Relaxed structures: PdAsS

Films of PdAsS with (001) faces were cut to different thicknesses. Each has the bulk's composition, and bare surfaces. The in-plane lattice was held at the bulk's, and all atoms relaxed.

The (001) surface of PdAsS (P213), 5.9 Å film, relaxed in r2SCAN:
12
Lattice="5.9928 0 0 0 5.9928 0 0 0 17.3298" pbc="T T F"
S 3.833 2.168 6.528
As 0.748 3.76 6.527
Pd 4.52 4.438 7.219
Pd 1.538 1.562 7.253
S 2.171 5.151 7.521
As 5.169 0.821 7.71
As 2.172 2.175 9.62
S 5.167 3.838 9.809
Pd 4.534 1.434 10.077
Pd 1.524 4.551 10.111
S 0.837 0.828 10.802
As 3.744 5.229 10.803

The (001) surface of PdAsS (P213), 5.9 Å film, relaxed in PBEsol:
12
Lattice="5.9251 0 0 0 5.9251 0 0 0 17.3298" pbc="T T F"
S 3.782 2.125 6.53
As 0.729 3.673 6.545
Pd 1.546 1.496 7.259
Pd 4.446 4.338 7.277
S 2.149 5.072 7.591
As 5.124 0.778 7.734
As 2.162 2.184 9.596
S 5.111 3.816 9.739
Pd 4.508 1.466 10.07
Pd 1.483 4.55 10.052
S 0.819 0.838 10.8
As 3.691 5.215 10.785

The (001) surface of PdAsS (P213), 8.9 Å film, relaxed in r2SCAN:
18
Lattice="5.9928 0 0 0 5.9928 0 0 0 20.2921" pbc="T T F"
S 3.593 2.219 6.543
As 0.527 3.787 6.468
Pd 1.315 1.571 7.253
Pd 4.293 4.431 7.268
As 4.98 0.84 7.67
S 1.939 5.13 7.666
As 2.162 2.142 9.522
S 5.134 3.812 9.539
Pd 4.504 1.475 10.125
Pd 1.488 4.471 10.168
S 0.859 0.816 10.753
As 3.831 5.139 10.77
S 4.054 2.133 12.626
As 1.012 3.836 12.622
Pd 1.7 1.435 13.024
Pd 4.678 4.567 13.039
S 2.4 5.216 13.749
As 5.465 0.791 13.825

The (001) surface of PdAsS (P213), 8.9 Å film, relaxed in PBEsol:
18
Lattice="5.9251 0 0 0 5.9251 0 0 0 20.2921" pbc="T T F"
As 0.471 3.72 6.498
S 3.502 2.208 6.59
Pd 1.287 1.529 7.286
Pd 4.188 4.373 7.331
As 4.905 0.815 7.719
S 1.891 5.083 7.706
As 2.153 2.141 9.515
S 5.089 3.765 9.526
Pd 4.473 1.485 10.149
Pd 1.452 4.448 10.143
S 0.836 0.803 10.766
As 3.773 5.104 10.777
S 4.034 2.12 12.586
As 1.02 3.778 12.573
Pd 1.737 1.41 12.961
Pd 4.638 4.492 13.006
S 2.423 5.17 13.702
As 5.454 0.758 13.794

The (001) surface of PdAsS (P213), 11.8 Å film, relaxed in r2SCAN:
24
Lattice="5.9928 0 0 0 5.9928 0 0 0 23.2543" pbc="T T F"
S 3.735 2.177 6.494
As 0.65 3.768 6.451
Pd 1.416 1.537 7.21
Pd 4.404 4.419 7.213
S 2.059 5.1 7.633
As 5.086 0.827 7.672
As 2.257 2.164 9.476
S 5.266 3.807 9.529
Pd 4.593 1.485 10.121
Pd 1.599 4.468 10.168
S 0.96 0.845 10.794
As 3.932 5.145 10.77
S 3.956 2.151 12.46
As 0.935 3.844 12.485
Pd 1.596 1.512 13.133
Pd 4.595 4.521 13.086
S 2.27 5.182 13.725
As 5.253 0.832 13.778
As 2.09 2.169 15.582
S 5.056 3.889 15.621
Pd 4.412 1.46 16.045
Pd 1.408 4.57 16.041
S 0.739 0.82 16.76
As 3.646 5.222 16.804

The (001) surface of PdAsS (P213), 11.8 Å film, relaxed in PBEsol:
24
Lattice="5.9251 0 0 0 5.9251 0 0 0 23.2543" pbc="T T F"
As 0.619 3.702 6.492
S 3.668 2.161 6.551
Pd 1.414 1.493 7.252
Pd 4.322 4.354 7.288
As 5.035 0.799 7.732
S 2.034 5.049 7.692
As 2.259 2.159 9.482
S 5.227 3.753 9.532
Pd 4.571 1.486 10.161
Pd 1.572 4.442 10.167
S 0.947 0.825 10.817
As 3.881 5.103 10.796
S 3.91 2.138 12.438
As 0.919 3.785 12.458
Pd 1.608 1.476 13.094
Pd 4.535 4.445 13.088
S 2.264 5.134 13.722
As 5.222 0.803 13.773
As 2.073 2.164 15.522
S 4.997 3.839 15.563
Pd 4.377 1.47 16.002
Pd 1.359 4.533 15.967
S 0.706 0.802 16.703
As 3.582 5.186 16.762
